Relaxed structures: MgSO4

The amount of Cu in MgSO4 was varied, by putting it in place of one Mg atom in cells of 36 and 24 atoms. In each cell the atoms and the lattice relaxed.

Cu substituting for Mg in MgSO4 (Cmcm), 16.7% Cu, spin-polarized, relaxed in PBE (VASP):
{"group": "P-1", "cell": {"a": 7.984, "b": 8.104, "c": 8.444, "alpha": 115.65, "beta": 90.89, "gamma": 118.44}, "sites": [["Cu", "1a", 0, 0, 0], ["Mg", "1f", 0.5, 0, 0.5], ["Mg", "2i", 0.1673, 0.3314, 0.833], ["Mg", "2i", 0.3324, 0.6644, 0.6645], ["O", "2i", 0.0366, 0.9925, 0.731], ["O", "2i", 0.0999, 0.7131, 0.1407], ["O", "2i", 0.1098, 0.7119, 0.6445], ["O", "2i", 0.1195, 0.3249, 0.5774], ["O", "2i", 0.2175, 0.3564, 0.0939], ["O", "2i", 0.221, 0.9625, 0.0188], ["O", "2i", 0.2302, 0.9518, 0.516], ["O", "2i", 0.2948, 0.6814, 0.9255], ["O", "2i", 0.3733, 0.662, 0.4083], ["O", "2i", 0.433, 0.3707, 0.8091], ["O", "2i", 0.4432, 0.3792, 0.3098], ["O", "2i", 0.4492, 0.9915, 0.2369], ["S", "2i", 0.069, 0.8334, 0.5793], ["S", "2i", 0.2613, 0.8357, 0.0812], ["S", "2i", 0.4043, 0.5058, 0.2501]]}

Cu substituting for Mg in MgSO4 (Cmcm), 25% Cu, spin-polarized, relaxed in PBE (VASP):
{"group": "C2/m", "cell": {"a": 15.287, "b": 5.252, "c": 7.973, "beta": 119.65}, "sites": [["Cu", "2a", 0, 0, 0], ["Mg", "2d", 0, 0.5, 0.5], ["Mg", "4i", 0.2492, 0, 0.2497], ["O", "4i", 0.0289, 0, 0.7898], ["O", "4i", 0.0352, 0.5, 0.2889], ["O", "4i", 0.2144, 0, 0.9694], ["O", "4i", 0.2186, 0.5, 0.4738], ["O", "8j", 0.1232, 0.2334, 0.6696], ["O", "8j", 0.1318, 0.2677, 0.1728], ["S", "4i", 0.1236, 0, 0.78], ["S", "4i", 0.129, 0.5, 0.281]]}
